Relaxed structures: WCo

In WCo, a fraction x of the Co atoms was replaced by Rh. Every composition used one cell of 12 atoms with 6 of these sites, and the atoms and the lattice relaxed.

WCo (P-1), relaxed in r2SCAN:
{"group": "P-1", "cell": {"a": 2.639, "b": 4.265, "c": 4.553, "alpha": 89.98, "beta": 89.99, "gamma": 89.99}, "sites": [["Co", "2i", 0.4999, 0.2502, 0.6725], ["W", "2i", 0.0007, 0.2499, 0.1868]]}

WCo (P-1), relaxed in PBEsol:
{"group": "P-1", "cell": {"a": 2.637, "b": 4.243, "c": 4.537, "alpha": 89.99, "beta": 90.0, "gamma": 89.99}, "sites": [["Co", "2i", 0.4997, 0.2501, 0.6728], ["W", "2i", 0.0006, 0.25, 0.1866]]}

WRh (P-1), relaxed in r2SCAN:
{"group": "P-1", "cell": {"a": 2.744, "b": 4.428, "c": 4.814, "alpha": 90.02, "beta": 90.01, "gamma": 90.0}, "sites": [["Rh", "2i", 0.4999, 0.7501, 0.3253], ["W", "2i", 0.0002, 0.2503, 0.1728]]}

WRh (P-1), relaxed in PBEsol:
{"group": "P-1", "cell": {"a": 2.734, "b": 4.411, "c": 4.788, "alpha": 90.02, "beta": 90.01, "gamma": 90.0}, "sites": [["Rh", "2i", 0.5, 0.75, 0.3254], ["W", "2i", 0.0002, 0.2502, 0.1732]]}
